Relaxed structures: ZnTe

In ZnTe, one Zn atom in 16 was replaced by Mo, W or Ir. All runs used one cell of 32 atoms, in which the atoms and the lattice relaxed.

Mo substituting for Zn in ZnTe (F-43m), 1 in 16, relaxed in HSE06:
{"group": "I-43m", "cell": {"a": 12.301}, "sites": [["Mo", "2a", 0, 0, 0], ["Te", "8c", 0.125, 0.125, 0.875], ["Te", "24g", 0.1249, 0.1249, 0.375], ["Zn", "6b", 0, 0, 0.5], ["Zn", "24g", 0.0001, 0.2506, 0.2506]]}

W substituting for Zn in ZnTe (F-43m), 1 in 16, relaxed in HSE06:
{"group": "I-43m", "cell": {"a": 12.3}, "sites": [["Te", "8c", 0.1242, 0.1242, 0.1242], ["Te", "24g", 0.1249, 0.375, 0.375], ["W", "2a", 0, 0, 0], ["Zn", "6b", 0, 0, 0.5], ["Zn", "24g", 0.0004, 0.2506, 0.7494]]}

W substituting for Zn in ZnTe (F-43m), 1 in 16, relaxed in r2SCAN+rVV10:
{"group": "I-43m", "cell": {"a": 12.173}, "sites": [["Te", "8c", 0.1246, 0.1246, 0.8754], ["Te", "24g", 0.1248, 0.1248, 0.375], ["W", "2a", 0, 0, 0], ["Zn", "6b", 0, 0, 0.5], ["Zn", "24g", 0.0003, 0.2508, 0.2508]]}

Ir substituting for Zn in ZnTe (F-43m), 1 in 16, spin-polarized, relaxed in HSE06:
{"group": "I-43m", "cell": {"a": 12.281}, "sites": [["Ir", "2a", 0, 0, 0], ["Te", "8c", 0.1237, 0.1237, 0.8763], ["Te", "24g", 0.125, 0.3749, 0.6251], ["Zn", "6b", 0, 0, 0.5], ["Zn", "24g", 0.0001, 0.2497, 0.2497]]}

Ir substituting for Zn in ZnTe (F-43m), 1 in 16, spin-polarized, relaxed in r2SCAN:
{"group": "I-43m", "cell": {"a": 12.22}, "sites": [["Ir", "2a", 0, 0, 0], ["Te", "8c", 0.1239, 0.1239, 0.1239], ["Te", "24g", 0.125, 0.125, 0.6252], ["Zn", "6b", 0, 0, 0.5], ["Zn", "24g", 0, 0.2498, 0.2498]]}
